Relaxed structures from a DFT study of interstitial O in ZnSe (F-43m)

They can include metastable forms and reference structures, such as a clean host or a free molecule. Learned potentials proposed many of the starting structures, and made any amorphous part.

A periodic cell (OSe27Zn27, charge -2), relaxed in r2SCAN:
55
Lattice="-8.4998 0 8.4998 0 8.4998 8.4998 -8.4998 8.4998 0" pbc="T T T"
Zn -2.825 2.827 0.047
Zn -5.682 5.68 0.053
Zn -2.821 0.058 2.825
Zn -0.048 2.826 2.83
Zn -8.448 5.679 2.82
Zn -5.678 8.458 2.823
Se -4.248 4.24 4.254
Se -7.093 7.091 4.268
Se -9.898 9.898 4.274
Zn -5.678 0.06 5.68
Zn -8.458 2.829 5.673
Zn -5.669 5.672 5.671
Zn -0.054 5.678 5.684
Zn -2.824 8.46 5.677
Zn -11.326 11.329 5.677
Zn -8.506 8.492 5.782
Se -9.991 6.998 7.008
Se -7.026 9.959 7.031
Se -7.094 4.263 7.095
Se -4.264 7.091 7.095
Se -12.728 9.899 7.104
Se -9.898 12.723 7.105
Zn -2.817 5.679 8.45
Zn -8.5 0.004 8.5
Zn -5.676 2.826 8.454
Zn -8.497 5.785 8.504
Zn -11.218 8.492 8.494
Zn -5.778 8.49 8.512
Zn -8.498 11.216 8.502
Se -12.743 12.749 9.739
Se -9.905 4.262 9.909
Se -12.733 7.092 9.908
Se -15.583 9.915 9.92
Se -4.267 9.9 9.903
Se -7.099 12.724 9.902
Se -9.914 15.58 9.918
Se -6.998 6.991 10.004
Se -9.968 9.959 9.975
Zn -8.489 8.491 11.222
Zn -11.331 5.672 11.331
Zn -5.672 11.33 11.329
Zn -11.594 11.596 11.588
Zn -13.912 13.919 11.591
Se -9.906 7.092 12.736
Se -12.751 9.744 12.75
Se -7.099 9.901 12.733
Se -9.744 12.751 12.742
Se -15.761 12.747 12.762
O -12.755 12.754 12.752
Se -12.749 15.767 12.754
Zn -13.915 11.592 13.916
Zn -11.595 13.917 13.911
Se -9.917 9.915 15.583
Se -15.583 15.58 15.585
Se -12.758 12.749 15.763

A periodic cell (OSe27Zn27), relaxed in r2SCAN:
55
Lattice="-8.4998 0 8.4998 0 8.4998 8.4998 -8.4998 8.4998 0" pbc="T T T"
Zn -2.742 0.189 2.785
Zn -8.494 11.33 2.844
Zn -5.679 2.849 2.859
Zn -8.472 5.628 2.862
Zn -2.835 5.663 2.859
Zn -5.676 8.489 2.866
Se -4.256 4.237 4.277
Se -7.081 7.052 4.283
Se -9.879 9.949 4.311
Zn -8.474 2.777 5.716
Zn -11.146 5.581 5.702
Zn -5.674 5.646 5.709
Zn -8.478 8.49 5.698
Zn -2.838 8.486 5.704
Zn -11.377 11.312 5.705
Zn -5.658 11.328 5.691
Zn -8.569 14.126 5.723
Se -12.79 9.792 7.029
Se -7.072 4.201 7.12
Se -9.869 7.061 7.131
Se -4.252 7.054 7.122
Se -7.072 9.91 7.118
Se -9.985 12.71 7.146
Zn -11.344 2.885 8.483
Zn -8.462 5.641 8.542
Zn -11.359 8.46 8.504
Zn -5.65 8.496 8.517
Zn -14.154 11.237 8.489
Zn -8.524 11.314 8.523
Zn -5.68 14.173 8.503
Zn -11.414 14.113 8.588
Zn -8.567 16.978 8.583
Se -9.914 4.242 9.939
Se -12.767 7.053 9.944
Se -7.081 7.098 9.936
Se -15.603 9.877 9.946
Se -9.957 9.886 9.915
Se -4.256 9.958 9.911
Se -12.855 12.675 9.946
Se -7.08 12.724 9.916
Se -9.942 15.526 9.978
Zn -8.536 8.498 11.34
Zn -11.373 11.322 11.332
Zn -5.836 5.68 11.441
Se -12.253 15.305 12.409
Se -7.114 9.915 12.731
Se -9.839 12.629 12.748
Se -9.925 7.065 12.781
Se -12.755 9.888 12.786
Se -15.645 12.693 12.821
O -13.932 15.471 13.143
Zn -5.899 8.473 14.244
Se -12.738 12.795 15.55
Se -9.934 9.898 15.629
Se -15.721 15.534 15.692

A periodic cell (OSe27Zn27, charge -1, atomic moments summing to 0.8 μB), relaxed in r2SCAN:
55
Lattice="-8.4998 0 8.4998 0 8.4998 8.4998 -8.4998 8.4998 0" pbc="T T T"
Zn -2.816 2.82 0.036
Zn -5.688 5.687 0.04
Zn -2.818 0.062 2.825
Zn -0.039 2.822 2.817
Zn -8.465 5.686 2.816
Zn -2.83 5.661 2.832
Zn -5.687 8.428 2.815
Se -4.248 4.241 4.253
Se -7.101 7.078 4.276
Se -9.899 9.912 4.269
Zn -5.678 0.063 5.684
Zn -8.467 2.821 5.686
Zn -5.67 5.66 5.671
Zn -0.036 5.69 5.695
Zn -2.811 8.43 5.692
Zn -11.33 11.334 5.67
Zn -8.507 8.5 5.754
Se -9.985 7.021 7.014
Se -7.03 9.975 7.036
Se -7.098 4.265 7.1
Se -4.271 7.076 7.105
Se -12.731 9.912 7.101
Se -9.907 12.74 7.095
Zn -8.497 0.006 8.503
Zn -5.684 2.822 8.464
Zn -2.805 5.692 8.465
Zn -8.501 5.79 8.5
Zn -11.245 8.5 8.492
Zn -5.748 8.501 8.513
Zn -8.498 11.284 8.504
Se -12.742 12.752 9.769
Se -9.902 4.266 9.903
Se -12.724 7.079 9.9
Se -15.577 9.907 9.925
Se -4.262 9.913 9.906
Se -7.089 12.741 9.914
Se -9.912 15.589 9.921
Se -7.011 7.018 9.992
Se -9.965 9.974 9.971
Zn -8.491 8.501 11.254
Zn -5.669 11.333 11.333
Zn -11.568 11.528 11.56
Zn -13.935 13.959 11.565
Se -9.897 7.077 12.731
Se -7.096 9.914 12.74
O -12.768 12.688 12.739
Se -9.778 12.746 12.745
Se -12.748 9.709 12.754
Se -15.73 12.749 12.759
Se -12.749 15.753 12.752
Zn -13.942 11.526 13.94
Zn -11.584 13.945 13.92
Se -9.918 9.904 15.583
Se -15.58 15.587 15.587
Se -12.755 12.749 15.729

A periodic cell (OSe27Zn27), relaxed in r2SCAN:
55
Lattice="-8.4998 0 8.4998 0 8.4998 8.4998 -8.4998 8.4998 0" pbc="T T T"
Zn -2.847 5.629 2.843
Zn -8.485 11.269 2.848
Zn -8.511 5.703 2.868
Se -6.92 7.099 4.064
Se -9.946 9.906 4.247
Se -4.287 4.242 4.253
Zn -8.284 8.626 5.431
Zn -2.837 2.866 5.647
Zn -5.717 5.707 5.648
Zn -2.848 8.494 5.647
Zn -5.709 11.263 5.627
Zn -8.535 2.855 5.678
O -8.951 6.973 6.039
Se -7.127 4.287 7.081
Se -4.265 7.074 7.069
Se -7.101 9.897 7.093
Se -12.777 9.951 7.051
Se -9.925 12.754 7.079
Se -10.189 6.778 7.332
Zn -5.7 2.883 8.464
Zn -2.849 5.679 8.496
Zn -5.7 8.462 8.49
Zn -11.337 8.637 8.476
Zn -2.877 11.254 8.521
Zn -8.501 11.359 8.486
Zn -5.706 14.126 8.494
Zn -8.536 5.537 8.65
Se -12.66 7.029 9.803
Se -7.122 7.053 9.928
Se -4.296 9.847 9.945
Se -15.557 9.906 9.881
Se -9.906 9.945 9.922
Se -7.114 12.741 9.938
Se -12.761 12.751 9.908
Se -9.919 15.574 9.912
Se -9.965 4.117 9.99
Zn -14.037 8.495 11.181
Zn -5.679 5.663 11.333
Zn -8.519 8.501 11.337
Zn -5.69 11.323 11.332
Zn -11.323 11.377 11.341
Zn -11.337 16.962 11.347
Se -9.932 7.058 12.735
Se -12.734 9.902 12.707
Se -15.594 12.72 12.74
Se -7.116 9.918 12.762
Se -9.941 12.778 12.776
Se -12.777 15.559 12.775
Zn -8.505 5.66 14.151
Zn -5.695 8.502 14.165
Zn -11.511 14.032 14.188
Se -9.933 9.892 15.579
Se -12.853 12.609 15.615
Se -15.59 15.56 15.58
Zn -8.501 8.498 16.993

A periodic cell (OSe27Zn27), relaxed in r2SCAN:
55
Lattice="-8.4998 0 8.4998 0 8.4998 8.4998 -8.4998 8.4998 0" pbc="T T T"
Zn -5.675 8.468 2.831
Se -4.239 4.245 4.224
Se -7.097 7.042 4.247
Se -9.882 9.902 4.226
Zn -5.53 0.108 5.637
Zn -2.824 2.821 5.588
Zn -5.667 5.646 5.662
Zn -8.501 8.478 5.664
Zn -2.818 8.463 5.677
Zn -5.678 11.33 5.684
Se -7.073 4.223 7.089
Se -4.243 7.035 7.091
Se -9.916 7.062 7.085
Se -7.099 9.893 7.092
Se -12.677 9.961 7.124
O -8.917 13.682 7.083
Se -10.155 12.465 7.413
Zn -5.715 14.155 8.442
Zn -8.487 5.663 8.497
Zn -11.341 8.453 8.521
Zn -5.653 8.49 8.485
Zn -14.194 11.307 8.524
Zn -8.499 11.149 8.648
Zn -11.48 14.134 8.634
Se -9.913 4.23 9.89
Se -12.782 7.037 9.899
Se -7.061 7.066 9.917
Se -15.6 9.859 9.907
Se -4.231 9.897 9.898
Se -7.097 12.715 9.888
Se -9.906 15.534 9.873
Se -9.954 9.802 10.025
Se -12.826 12.685 10.021
Zn -8.487 2.827 11.29
Zn -11.33 5.661 11.291
Zn -5.656 11.342 11.293
Zn -8.51 14.133 11.312
Zn -11.282 16.987 11.286
Zn -8.458 8.46 11.372
Zn -11.357 11.286 11.398
Zn -14.174 14.179 11.374
Se -9.929 7.066 12.72
Se -7.045 9.922 12.735
Se -15.566 12.714 12.721
Se -12.702 15.595 12.727
Se -12.78 9.857 12.79
Se -9.915 12.721 12.754
Zn -8.262 5.883 13.973
Zn -8.485 11.316 14.16
Zn -11.334 14.159 14.157
Se -15.411 15.726 15.53
Se -9.905 9.886 15.566
Se -12.749 12.732 15.573
Zn -16.98 16.945 16.936
Zn -11.327 11.317 16.972

A periodic cell (OSe64Zn64, charge -2), relaxed in r2SCAN:
129
Lattice="-11.333 0 11.333 0 11.333 11.333 -11.333 11.333 0" pbc="T T T"
Zn -5.655 5.651 0.052
Zn -8.517 8.512 0.054
Se -4.244 4.241 4.245
Se -9.922 9.918 4.244
Se -12.749 12.748 4.245
Se -7.083 7.079 4.251
Zn -14.113 8.512 5.649
Zn -5.652 0.055 5.654
Zn -5.663 5.662 5.663
Zn -0.053 5.65 5.656
Zn -8.504 8.503 5.662
Zn -11.337 11.335 5.676
Zn -8.515 14.112 5.652
Zn -14.163 14.163 5.678
Se -7.082 4.246 7.085
Se -9.914 7.079 7.083
Se -4.251 7.079 7.084
Se -12.736 9.933 7.092
Se -7.082 9.911 7.084
Se -9.936 12.731 7.092
Se -15.56 12.759 7.095
Se -12.763 15.557 7.095
Zn -8.514 0.056 8.515
Zn -14.114 5.652 8.511
Zn -8.503 5.662 8.504
Zn -11.341 8.501 8.502
Zn -5.662 8.502 8.505
Zn -0.055 8.512 8.517
Zn -14.207 11.29 8.549
Zn -8.503 11.338 8.503
Zn -5.653 14.113 8.513
Zn -16.996 14.156 8.504
Zn -14.158 16.995 8.504
Zn -11.296 14.2 8.55
Se -15.657 9.838 9.841
Se -9.921 4.242 9.922
Se -12.736 7.088 9.936
Se -7.082 7.079 9.917
Se -9.92 9.914 9.921
Se -4.244 9.919 9.922
Se -12.748 12.741 9.914
Se -7.092 12.731 9.936
Se -18.405 12.759 9.941
Se -15.578 15.574 9.922
Se -9.853 15.64 9.853
Se -12.762 18.401 9.941
Zn -11.336 5.678 11.336
Zn -14.208 8.546 11.291
Zn -8.503 8.501 11.342
Zn -16.95 11.289 11.292
Zn -11.345 11.337 11.347
Zn -5.677 11.336 11.337
Zn -14.157 14.15 11.343
Zn -19.822 14.163 11.337
Zn -8.55 14.2 11.296
Zn -11.295 16.944 11.296
Zn -16.996 16.995 11.342
Zn -14.163 19.821 11.337
Se -12.75 4.246 12.749
Se -9.935 7.088 12.738
Se -7.092 9.933 12.738
Se -9.911 12.74 12.75
Se -4.245 12.748 12.749
Se -18.405 15.557 12.737
Se -15.559 18.4 12.738
Se -12.75 21.251 12.75
Se -15.563 7.088 12.763
Se -18.407 9.933 12.763
Se -12.748 9.899 12.75
Se -21.254 12.748 12.751
Se -15.585 12.74 12.751
Se -12.748 15.574 12.75
Se -7.093 15.558 12.763
Se -9.94 18.401 12.762
Zn -8.511 5.65 14.114
Zn -5.649 8.511 14.112
Zn -14.164 5.678 14.164
Zn -16.997 8.501 14.158
Zn -11.29 8.546 14.21
Zn -19.823 11.336 14.162
Zn -14.153 11.337 14.154
Zn -8.548 11.289 14.209
Zn -11.342 14.148 14.157
Zn -22.66 14.176 14.173
Zn -16.948 14.2 14.203
Zn -5.677 14.163 14.163
Zn -14.203 16.943 14.204
Zn -8.503 16.995 14.158
Zn -11.337 19.82 14.162
Zn -14.175 22.659 14.174
Se -18.412 18.413 15.384
Se -12.762 7.088 15.564
Se -15.578 9.915 15.579
Se -18.407 12.731 15.563
Se -12.749 12.74 15.587
Se -7.094 12.759 15.561
Se -21.248 15.58 15.584
Se -15.645 15.64 15.646
Se -9.921 15.574 15.578
Se -12.737 18.401 15.56
Se -15.584 21.246 15.584
Se -9.837 9.835 15.663
Zn -14.203 14.201 16.948
Zn -14.158 8.501 16.997
Zn -16.996 11.339 16.996
Zn -11.291 11.289 16.951
Zn -8.503 14.157 16.996
Zn -11.341 16.995 16.996
Zn -17.263 17.262 17.26
Zn -19.574 19.576 17.259
Se -12.762 9.933 18.408
Se -15.563 12.733 18.407
Se -9.938 12.759 18.406
Se -18.417 15.382 18.415
Se -12.736 15.559 18.406
Se -21.449 18.412 18.421
O -18.418 18.419 18.415
Se -15.385 18.413 18.412
Se -18.415 21.449 18.418
Zn -19.573 17.26 19.572
Zn -17.261 19.574 19.572
Zn -14.163 11.337 19.822
Zn -11.337 14.163 19.822
Se -15.584 15.581 21.248
Se -21.248 21.246 21.249
Se -12.751 12.748 21.254
Se -18.421 18.412 21.448
Zn -14.174 14.176 22.659
Zn -22.659 22.659 22.658

A periodic cell (OSe64Zn64), relaxed in r2SCAN:
129
Lattice="-11.333 0 11.333 0 11.333 11.333 -11.333 11.333 0" pbc="T T T"
Zn -2.838 5.651 2.842
Zn -11.312 8.476 2.849
Zn -11.33 14.151 2.834
Zn -8.488 5.71 2.872
Se -6.916 7.115 4.082
Se -9.914 9.948 4.216
Se -12.755 12.742 4.246
Se -4.264 4.25 4.257
Zn -8.272 8.658 5.436
Zn -5.7 5.709 5.647
Zn -11.312 11.356 5.649
Zn -8.508 2.846 5.674
Zn -2.835 2.839 5.654
O -8.982 7.04 6.096
Se -7.105 4.28 7.084
Se -4.248 7.081 7.07
Se -12.747 9.937 7.051
Se -7.055 9.939 7.081
Se -15.582 12.755 7.073
Se -9.91 12.759 7.077
Se -12.751 15.584 7.079
Se -10.197 6.744 7.358
Zn -5.672 2.859 8.469
Zn -2.836 5.671 8.493
Zn -5.68 8.473 8.48
Zn -11.349 8.595 8.511
Zn -2.849 11.288 8.505
Zn -14.159 11.354 8.483
Zn -8.485 11.354 8.479
Zn -11.328 14.179 8.495
Zn -5.671 14.151 8.495
Zn -11.332 19.823 8.497
Zn -8.512 5.519 8.66
Se -12.705 7.041 9.872
Se -7.101 7.063 9.913
Se -15.553 9.908 9.888
Se -9.888 9.936 9.912
Se -4.272 9.88 9.919
Se -18.398 12.747 9.892
Se -7.082 12.742 9.921
Se -12.741 12.756 9.907
Se -15.582 15.584 9.909
Se -9.912 15.584 9.917
Se -12.75 18.411 9.917
Se -9.959 4.123 10.008
Zn -5.666 5.663 11.331
Zn -19.82 8.499 11.332
Zn -14.11 8.488 11.273
Zn -8.499 8.489 11.333
Zn -16.97 11.337 11.293
Zn -5.67 11.318 11.334
Zn -11.319 11.352 11.325
Zn -2.842 14.14 11.339
Zn -14.159 14.176 11.325
Zn -8.49 14.173 11.335
Zn -11.327 17.004 11.336
Zn -5.677 16.983 11.337
Zn -14.171 19.82 11.337
Zn -11.341 22.62 11.345
Zn -11.338 5.633 11.358
Zn -19.809 14.091 11.375
Se -15.51 7.062 12.676
Se -9.914 7.068 12.743
Se -18.386 9.931 12.711
Se -12.724 9.905 12.718
Se -15.567 12.747 12.732
Se -9.907 12.753 12.749
Se -18.412 15.568 12.745
Se -12.744 15.584 12.748
Se -9.904 18.415 12.748
Se -12.762 4.223 12.761
Se -7.09 9.907 12.753
Se -21.257 12.708 12.76
Se -4.26 12.729 12.758
Se -7.095 15.585 12.764
Se -15.59 18.405 12.755
Se -12.753 21.212 12.772
Zn -16.875 8.532 14.04
Zn -19.809 11.331 14.142
Zn -14.13 11.335 14.134
Zn -11.328 8.492 14.159
Zn -5.67 8.496 14.169
Zn -8.499 11.334 14.169
Zn -16.99 14.159 14.156
Zn -11.306 14.188 14.171
Zn -5.669 14.167 14.165
Zn -19.829 16.987 14.162
Zn -14.165 16.996 14.165
Zn -14.168 22.651 14.168
Se -12.747 7.077 15.575
Se -15.547 9.931 15.552
Se -9.914 9.906 15.579
Se -18.407 12.748 15.57
Se -12.729 12.743 15.563
Se -7.09 12.751 15.588
Se -21.248 15.575 15.577
Se -15.58 15.568 15.578
Se -9.921 15.608 15.605
Se -18.415 18.403 15.58
Se -12.747 18.398 15.601
Se -15.587 21.24 15.589
Zn -11.332 5.663 16.994
Zn -14.166 8.499 16.984
Zn -16.985 11.327 16.973
Zn -11.333 11.323 16.995
Zn -5.67 11.335 16.999
Zn -14.213 14.088 16.975
Zn -19.822 14.167 16.988
Zn -11.502 16.846 17.01
Zn -16.997 16.988 16.994
Zn -19.83 19.824 16.995
Zn -14.17 19.821 16.998
Se -12.748 9.903 18.412
Se -15.601 12.707 18.422
Se -9.915 12.734 18.414
Se -18.412 15.576 18.413
Se -21.247 18.407 18.412
Se -15.578 18.4 18.414
Se -18.412 21.238 18.412
Se -12.846 15.453 18.459
Zn -19.829 16.997 19.831
Zn -14.192 16.966 19.837
Zn -16.994 19.825 19.827
Zn -19.83 22.655 19.831
Zn -11.355 14.091 19.855
Se -18.41 18.41 21.246
Se -21.246 21.236 21.247
Se -12.776 12.691 21.273
Se -15.597 15.556 21.26

A periodic cell (OSe64Zn64, charge -1, atomic moments summing to 0.8 μB), relaxed in r2SCAN:
129
Lattice="-11.333 0 11.333 0 11.333 11.333 -11.333 11.333 0" pbc="T T T"
Zn -5.649 5.649 0.039
Zn -8.532 8.523 0.045
Zn -2.833 0.008 2.833
Se -4.246 4.25 4.244
Se -7.085 7.084 4.249
Se -9.923 9.92 4.244
Se -12.75 12.753 4.249
Zn -5.649 0.067 5.649
Zn -0.039 5.649 5.646
Zn -14.125 8.524 5.635
Zn -8.526 14.085 5.64
Zn -2.83 2.84 5.673
Zn -5.666 5.668 5.663
Zn -8.503 8.506 5.663
Zn -11.347 11.329 5.67
Se -7.084 4.251 7.082
Se -9.916 7.084 7.081
Se -4.251 7.083 7.085
Se -12.75 9.924 7.091
Se -7.084 9.917 7.083
Se -9.943 12.724 7.092
Se -15.562 12.768 7.092
Se -12.754 15.573 7.09
Zn -8.518 0.067 8.517
Zn -5.666 2.835 8.501
Zn -14.132 5.649 8.518
Zn -8.502 5.668 8.501
Zn -2.832 5.668 8.501
Zn -11.339 8.501 8.499
Zn -5.664 8.507 8.502
Zn -0.046 8.526 8.534
Zn -14.205 11.303 8.541
Zn -8.506 11.33 8.504
Zn -5.641 14.085 8.525
Zn -11.299 14.201 8.53
Se -15.656 9.857 9.843
Se -9.841 15.654 9.838
Se -9.922 4.251 9.92
Se -12.748 7.093 9.928
Se -7.082 7.083 9.915
Se -9.926 9.914 9.923
Se -4.244 9.92 9.922
Se -7.094 12.723 9.941
Se -18.407 12.767 9.937
Se -12.747 12.754 9.91
Se -15.578 15.58 9.922
Se -12.759 18.408 9.934
Zn -11.333 0.008 11.333
Zn -14.168 2.839 11.332
Zn -8.493 2.84 11.335
Zn -11.338 5.679 11.333
Zn -5.665 5.668 11.334
Zn -8.501 8.502 11.337
Zn -14.208 8.557 11.291
Zn -16.958 11.303 11.294
Zn -11.344 11.345 11.342
Zn -5.671 11.33 11.344
Zn -14.159 14.158 11.34
Zn -8.532 14.201 11.297
Zn -11.297 16.966 11.296
Zn -14.163 19.831 11.335
Se -12.75 4.251 12.749
Se -9.932 7.093 12.744
Se -12.75 9.912 12.749
Se -7.092 9.926 12.747
Se -21.25 12.754 12.749
Se -9.911 12.753 12.746
Se -4.25 12.753 12.75
Se -18.409 15.572 12.744
Se -12.749 15.585 12.75
Se -15.564 18.408 12.738
Se -15.567 7.093 12.752
Se -18.408 9.925 12.75
Se -15.589 12.753 12.752
Se -7.091 15.572 12.755
Se -9.935 18.408 12.76
Se -12.749 21.254 12.75
Zn -8.519 5.65 14.125
Zn -5.632 8.526 14.118
Zn -11.332 2.84 14.167
Zn -14.165 5.679 14.162
Zn -17 8.501 14.159
Zn -11.294 8.554 14.204
Zn -19.829 11.329 14.153
Zn -14.158 11.344 14.155
Zn -8.542 11.304 14.203
Zn -16.968 14.201 14.2
Zn -11.341 14.159 14.158
Zn -5.675 14.173 14.162
Zn -14.203 16.966 14.202
Zn -8.502 17 14.164
Zn -11.337 19.83 14.164
Se -18.408 18.423 15.422
Se -12.754 7.093 15.568
Se -15.576 9.914 15.574
Se -18.407 12.724 15.556
Se -12.753 12.753 15.588
Se -7.093 12.767 15.562
Se -21.246 15.574 15.585
Se -9.923 15.581 15.578
Se -12.742 18.408 15.567
Se -15.581 21.263 15.581
Se -9.844 9.854 15.655
Se -15.661 15.653 15.658
Zn -14.164 8.502 16.999
Zn -16.996 11.331 16.993
Zn -11.296 11.304 16.957
Zn -14.203 14.201 16.966
Zn -8.502 14.168 16.997
Zn -11.336 17.001 16.998
Zn -17.237 17.192 17.229
Zn -19.599 19.635 17.23
Se -12.751 9.924 18.407
Se -15.558 12.723 18.406
Se -9.938 12.768 18.407
Se -18.416 15.361 18.417
Se -12.748 15.573 18.408
Se -21.405 18.422 18.423
O -18.427 18.37 18.408
Se -15.435 18.42 18.409
Se -18.417 21.441 18.416
Zn -19.601 17.192 19.6
Zn -17.246 19.627 19.593
Zn -14.154 11.33 19.828
Zn -11.338 14.174 19.824
Se -12.75 12.753 21.25
Se -15.586 15.573 21.247
Se -21.251 21.262 21.252
Se -18.424 18.419 21.405

A periodic cell (OSe64Zn64), relaxed in r2SCAN:
129
Lattice="-11.333 0 11.333 0 11.333 11.333 -11.333 11.333 0" pbc="T T T"
Zn -2.837 0.006 2.839
Zn -5.671 2.87 2.813
Zn -8.501 5.679 2.821
Zn -8.506 11.335 2.831
Se -4.25 4.261 4.248
Se -7.085 7.088 4.242
Se -9.92 9.917 4.247
Se -12.748 12.756 4.247
Zn -5.553 0.177 5.58
Zn -8.511 2.872 5.667
Zn -2.807 2.868 5.66
Zn -5.666 5.68 5.662
Zn -0.012 5.656 5.66
Zn -14.128 8.493 5.658
Zn -8.5 8.504 5.663
Zn -11.331 11.341 5.663
Zn -5.671 11.333 5.662
Zn -8.502 14.165 5.666
Se -7.084 4.263 7.082
Se -9.917 7.085 7.079
Se -4.253 7.09 7.081
Se -12.74 9.918 7.084
Se -7.088 9.918 7.082
Se -15.534 12.805 7.104
Se -9.917 12.75 7.086
Se -12.75 15.591 7.095
Zn -5.693 2.831 8.498
Zn -11.36 2.853 8.507
Zn -14.123 5.628 8.505
Zn -8.506 5.673 8.503
Zn -2.859 5.663 8.505
Zn -16.816 8.421 8.542
Zn -11.326 8.499 8.502
Zn -5.675 8.503 8.5
Zn -0.04 8.492 8.528
Zn -14.145 11.335 8.5
Zn -8.501 11.336 8.501
Zn -2.841 11.337 8.502
Zn -11.327 14.173 8.502
Zn -5.671 14.169 8.498
Se -18.449 12.67 9.838
Se -9.916 4.246 9.915
Se -12.734 7.076 9.919
Se -7.088 7.085 9.919
Se -15.531 9.924 9.946
Se -9.915 9.917 9.917
Se -4.261 9.918 9.92
Se -7.087 12.75 9.919
Se -12.741 12.754 9.919
Se -15.604 15.571 9.916
Se -9.915 15.589 9.921
Se -12.792 18.401 9.942
Zn -8.499 2.783 11.285
Zn -17.01 5.707 11.303
Zn -11.322 5.665 11.341
Zn -5.68 5.66 11.337
Zn -19.839 8.522 11.324
Zn -8.502 8.504 11.338
Zn -17.019 11.323 11.311
Zn -11.325 11.34 11.331
Zn -5.673 11.335 11.338
Zn -14.174 14.163 11.325
Zn -8.501 14.172 11.333
Zn -2.856 14.177 11.339
Zn -11.345 16.999 11.335
Zn -14.129 8.498 11.351
Zn -2.874 8.492 11.351
Zn -0.071 11.342 11.386
Se -12.754 4.253 12.748
Se -15.584 7.093 12.74
Se -18.42 9.92 12.745
Se -21.256 12.747 12.746
Se -15.596 12.735 12.724
Se -9.914 12.756 12.75
Se -18.432 15.54 12.713
Se -12.762 15.576 12.744
Se -7.081 15.608 12.727
Se -9.915 18.418 12.736
Se -9.914 7.083 12.753
Se -12.729 9.92 12.754
Se -7.083 9.913 12.76
Se -4.262 12.754 12.759
Se -15.618 18.409 12.77
Se -12.786 21.235 12.776
Zn -14.178 11.329 14.146
Zn -17.005 14.154 14.146
Zn -19.824 16.962 14.145
Zn -11.331 2.837 14.161
Zn -14.171 5.677 14.158
Zn -17 8.506 14.16
Zn -11.323 8.499 14.17
Zn -8.494 11.336 14.156
Zn -11.343 14.167 14.161
Zn -14.18 16.992 14.159
Zn -17.046 19.809 14.212
Zn -11.326 19.829 14.159
Se -12.752 7.087 15.578
Se -15.585 9.917 15.577
Se -9.936 9.955 15.574
Se -18.419 12.747 15.579
Se -12.778 12.756 15.559
Se -7.1 12.789 15.569
Se -21.255 15.575 15.584
Se -15.605 15.577 15.566
Se -9.92 15.592 15.563
Se -18.496 18.394 15.586
Se -12.742 18.402 15.564
Se -15.565 21.241 15.58
Zn -14.165 8.508 16.997
Zn -11.363 11.358 16.995
Zn -14.191 14.165 16.984
Zn -17.029 17.012 16.97
Zn -11.33 17.002 16.992
Zn -8.675 8.517 17.052
Se -17.912 20.977 18.079
Se -12.754 9.922 18.419
Se -15.593 12.749 18.415
Se -9.975 12.811 18.384
Se -18.418 15.583 18.412
Se -12.75 15.569 18.391
Se -15.502 18.343 18.385
Se -21.307 18.373 18.461
O -19.611 21.225 18.694
Zn -19.822 16.997 19.834
Zn -8.736 11.354 19.873
Se -15.592 15.592 21.248
Se -18.41 18.467 21.208
Se -12.775 12.762 21.258
Se -21.364 21.234 21.337

A periodic cell (OSe27Zn27), relaxed in r2SCAN:
55
Lattice="-8.4998 0 8.4998 0 8.4998 8.4998 -8.4998 8.4998 0" pbc="T T T"
Zn -2.808 5.566 2.895
Zn -5.813 8.542 2.952
Se -9.925 9.926 4.236
Se -4.302 4.233 4.278
Se -7.195 7.079 4.346
Zn -2.821 2.875 5.631
Zn -2.859 8.499 5.649
Zn -5.715 5.672 5.694
Zn -8.573 8.529 5.721
Se -12.757 9.979 6.984
Se -7.112 4.228 7.102
Se -9.959 7.077 7.103
Se -4.267 7.083 7.075
Se -7.088 9.937 7.07
Se -9.907 12.785 7.051
Zn -11.185 8.728 8.349
Zn -5.734 14.131 8.402
Zn -8.509 5.677 8.502
Zn -2.844 5.672 8.482
Zn -5.682 8.518 8.482
Zn -0.025 8.498 8.48
Zn -14.154 11.309 8.484
Zn -2.852 11.334 8.486
Zn -8.444 11.425 8.468
O -12.367 8.35 9.781
Se -9.919 4.23 9.904
Se -7.089 7.089 9.901
Se -15.591 9.895 9.895
Se -4.265 9.92 9.908
Se -9.815 10.034 9.888
Se -12.758 12.741 9.893
Se -7.08 12.787 9.945
Se -9.933 15.583 9.905
Se -13.084 6.772 10.227
Zn -8.493 2.821 11.308
Zn -5.672 5.666 11.304
Zn -8.52 8.523 11.286
Zn -2.841 8.515 11.32
Zn -11.346 11.319 11.29
Zn -5.689 11.32 11.334
Zn -8.543 14.184 11.353
Se -9.943 7.095 12.706
Se -12.758 9.904 12.725
Se -7.114 9.912 12.738
Se -15.585 12.745 12.723
Se -9.955 12.738 12.743
Se -12.761 15.583 12.721
Zn -8.507 5.693 14.109
Zn -5.662 8.523 14.126
Zn -14.164 11.325 14.13
Zn -11.355 14.182 14.141
Zn -8.523 11.344 14.157
Se -15.597 15.604 15.537
Se -9.939 9.91 15.567
Se -12.759 12.74 15.551
